Relaxed structures: TaMoSiC3

In TaMoSiC3, a fraction x of the Mo atoms was replaced by W. Every composition used one cell of 12 atoms with 2 of these sites, and the atoms and the lattice relaxed.

TaMoSiC3 (Cm), relaxed in r2SCAN (our DFT code):
{"group": "Cm", "cell": {"a": 5.521, "b": 3.186, "c": 8.453, "beta": 90.06}, "sites": [["C", "2a", 0.167, 0.5, 0.316], ["C", "2a", 0.3338, 0, 0.6721], ["C", "2a", 0.4998, 0.5, 0.0235], ["Mo", "2a", 0.1665, 0.5, 0.5691], ["Si", "2a", 0.0001, 0, 0.2526], ["Ta", "2a", 0.3329, 0, 0.9167]]}

TaMoSiC3 (Cm), relaxed in PBEsol (our DFT code):
{"group": "Cm", "cell": {"a": 5.486, "b": 3.166, "c": 8.446, "beta": 90.04}, "sites": [["C", "2a", 0.1669, 0.5, 0.3169], ["C", "2a", 0.3336, 0, 0.6722], ["C", "2a", 0.4998, 0.5, 0.024], ["Mo", "2a", 0.1664, 0.5, 0.5678], ["Si", "2a", 0.0001, 0, 0.2532], ["Ta", "2a", 0.3331, 0, 0.916]]}

TaMoSiC3 (Cm), relaxed in BEEF-vdW (VASP):
{"group": "Cm", "cell": {"a": 5.53, "b": 3.191, "c": 8.527, "beta": 90.05}, "sites": [["C", "2a", 0.1669, 0.5, 0.3153], ["C", "2a", 0.334, 0, 0.6728], ["C", "2a", 0.4996, 0.5, 0.0246], ["Mo", "2a", 0.1667, 0.5, 0.5679], ["Si", "2a", 0, 0, 0.2532], ["Ta", "2a", 0.3328, 0, 0.9162]]}

TaMoSiC3 (Cm), relaxed in r2SCAN+D3(BJ)-ATM (our DFT code):
{"group": "Cm", "cell": {"a": 5.508, "b": 3.178, "c": 8.437, "beta": 90.07}, "sites": [["C", "2a", 0.167, 0.5, 0.3159], ["C", "2a", 0.3339, 0, 0.6721], ["C", "2a", 0.4997, 0.5, 0.0238], ["Mo", "2a", 0.1666, 0.5, 0.5688], ["Si", "2a", 0.0001, 0, 0.2527], ["Ta", "2a", 0.3328, 0, 0.9167]]}

TaMoSiC3 (Cm), relaxed in HSE06 (our DFT code):
{"group": "Cm", "cell": {"a": 5.496, "b": 3.17, "c": 8.442, "beta": 90.12}, "sites": [["C", "2a", 0.167, 0.5, 0.3165], ["C", "2a", 0.3345, 0, 0.6718], ["C", "2a", 0.4994, 0.5, 0.0233], ["Mo", "2a", 0.1668, 0.5, 0.5687], ["Si", "2a", 0.4999, 0.5, 0.2534], ["Ta", "2a", 0.3324, 0, 0.9163]]}

Ta2MoWSi2C6 (Cm), relaxed in PBEsol (our DFT code):
{"group": "Cm", "cell": {"a": 17.746, "b": 3.168, "c": 5.479, "beta": 107.76}, "sites": [["C", "2a", 0.1586, 0.5, 0.3352], ["C", "2a", 0.1699, 0, 0.8335], ["C", "2a", 0.3405, 0.5, 0.1738], ["C", "2a", 0.3419, 0, 0.6767], ["C", "2a", 0.4874, 0.5, 0.9783], ["C", "2a", 0.4881, 0, 0.4932], ["Mo", "2a", 0.2169, 0, 0.5368], ["Si", "2a", 0.3735, 0.5, 0.8722], ["Si", "2a", 0.3737, 0, 0.3751], ["Ta", "2a", 0.0382, 0.5, 0.2033], ["Ta", "2a", 0.0459, 0, 0.7095], ["W", "2a", 0.2154, 0.5, 0.0625]]}

Ta2MoWSi2C6 (Cm), relaxed in BEEF-vdW (VASP):
{"group": "Cm", "cell": {"a": 17.915, "b": 3.192, "c": 5.523, "beta": 107.82}, "sites": [["C", "2a", 0.1582, 0.5, 0.3336], ["C", "2a", 0.1697, 0, 0.8333], ["C", "2a", 0.3413, 0.5, 0.1742], ["C", "2a", 0.3426, 0, 0.6772], ["C", "2a", 0.487, 0.5, 0.9787], ["C", "2a", 0.4879, 0, 0.4932], ["Mo", "2a", 0.2168, 0, 0.5358], ["Si", "2a", 0.3736, 0.5, 0.8721], ["Si", "2a", 0.3737, 0, 0.3752], ["Ta", "2a", 0.0381, 0.5, 0.2038], ["Ta", "2a", 0.0457, 0, 0.7102], ["W", "2a", 0.2154, 0.5, 0.0626]]}

Ta2MoWSi2C6 (Cm), relaxed in r2SCAN+D3(BJ)-ATM (our DFT code):
{"group": "Cm", "cell": {"a": 17.748, "b": 3.179, "c": 5.5, "beta": 107.95}, "sites": [["C", "2a", 0.0119, 0.5, 0.5075], ["C", "2a", 0.0125, 0, 0.0188], ["C", "2a", 0.1576, 0.5, 0.3232], ["C", "2a", 0.159, 0, 0.8259], ["C", "2a", 0.3312, 0.5, 0.1668], ["C", "2a", 0.3404, 0, 0.6674], ["Mo", "2a", 0.2837, 0.5, 0.4619], ["Si", "2a", 0.1261, 0.5, 0.6246], ["Si", "2a", 0.1261, 0, 0.1275], ["Ta", "2a", 0.4553, 0.5, 0.2903], ["Ta", "2a", 0.4613, 0, 0.7953], ["W", "2a", 0.2849, 0, 0.9407]]}

Ta2MoWSi2C6 (Cm), relaxed in HSE06 (our DFT code):
{"group": "Cm", "cell": {"a": 17.737, "b": 3.174, "c": 5.484, "beta": 107.74}, "sites": [["C", "2a", 0.0117, 0.5, 0.505], ["C", "2a", 0.0124, 0, 0.0232], ["C", "2a", 0.158, 0.5, 0.3229], ["C", "2a", 0.1592, 0, 0.8267], ["C", "2a", 0.3287, 0.5, 0.1652], ["C", "2a", 0.3427, 0, 0.6623], ["Mo", "2a", 0.2835, 0.5, 0.4687], ["Si", "2a", 0.1263, 0, 0.1287], ["Si", "2a", 0.1266, 0.5, 0.6248], ["Ta", "2a", 0.4534, 0.5, 0.2909], ["Ta", "2a", 0.4627, 0, 0.7973], ["W", "2a", 0.2849, 0, 0.9343]]}

TaWSiC3 (Cm), relaxed in r2SCAN (our DFT code):
{"group": "Cm", "cell": {"a": 5.517, "b": 3.183, "c": 8.459, "beta": 90.01}, "sites": [["C", "2a", 0, 0, 0.0244], ["C", "2a", 0.1668, 0.5, 0.3174], ["C", "2a", 0.3335, 0, 0.6713], ["Si", "2a", 0.5, 0.5, 0.2514], ["Ta", "2a", 0.3332, 0, 0.9169], ["W", "2a", 0.1665, 0.5, 0.5686]]}

TaWSiC3 (Cm), relaxed in PBEsol (our DFT code):
{"group": "Cm", "cell": {"a": 5.489, "b": 3.166, "c": 8.456, "beta": 90.04}, "sites": [["C", "2a", 0.1669, 0.5, 0.3178], ["C", "2a", 0.3339, 0, 0.6718], ["C", "2a", 0.4998, 0.5, 0.0245], ["Si", "2a", 0.5, 0.5, 0.2519], ["Ta", "2a", 0.3328, 0, 0.9165], ["W", "2a", 0.1667, 0.5, 0.5675]]}

TaWSiC3 (Cm), relaxed in BEEF-vdW (VASP):
{"group": "Cm", "cell": {"a": 5.53, "b": 3.19, "c": 8.533, "beta": 90.04}, "sites": [["C", "2a", 0.1668, 0.5, 0.3164], ["C", "2a", 0.3337, 0, 0.6722], ["C", "2a", 0.4999, 0.5, 0.0253], ["Si", "2a", 0.5, 0.5, 0.2519], ["Ta", "2a", 0.333, 0, 0.9167], ["W", "2a", 0.1667, 0.5, 0.5674]]}

TaWSiC3 (Cm), relaxed in HSE06 (our DFT code):
{"group": "Cm", "cell": {"a": 5.499, "b": 3.172, "c": 8.45, "beta": 90.04}, "sites": [["C", "2a", 0.1668, 0.5, 0.3174], ["C", "2a", 0.3337, 0, 0.6715], ["C", "2a", 0.4999, 0.5, 0.0241], ["Si", "2a", 0.4999, 0.5, 0.2519], ["Ta", "2a", 0.3329, 0, 0.9168], ["W", "2a", 0.1668, 0.5, 0.5683]]}
